Relaxed structures: SiC

Hydrostatic pressure was applied to SiC. The atoms and the lattice relaxed at each pressure.

SiC (P63mc), at 2 GPa, relaxed in PBEsol (Quantum ESPRESSO):
{"group": "P6_3mc", "cell": {"a": 3.067, "c": 5.032}, "sites": [["C", "2b", "1/3", "2/3", 0.8754], ["Si", "2b", "1/3", "2/3", 0.4996]]}

SiC (P63mc), at 2 GPa, relaxed in PBE (VASP):
{"group": "P6_3mc", "cell": {"a": 3.082, "c": 5.058}, "sites": [["C", "2b", "1/3", "2/3", 0.8754], ["Si", "2b", "1/3", "2/3", 0.4996]]}

SiC (P63mc), at 4 GPa, relaxed in PBEsol (Quantum ESPRESSO):
{"group": "P6_3mc", "cell": {"a": 3.058, "c": 5.017}, "sites": [["C", "2b", "1/3", "2/3", 0.8754], ["Si", "2b", "1/3", "2/3", 0.4996]]}

SiC (P63mc), at 4 GPa, relaxed in PBE (VASP):
{"group": "P6_3mc", "cell": {"a": 3.073, "c": 5.043}, "sites": [["C", "2b", "1/3", "2/3", 0.8754], ["Si", "2b", "1/3", "2/3", 0.4996]]}
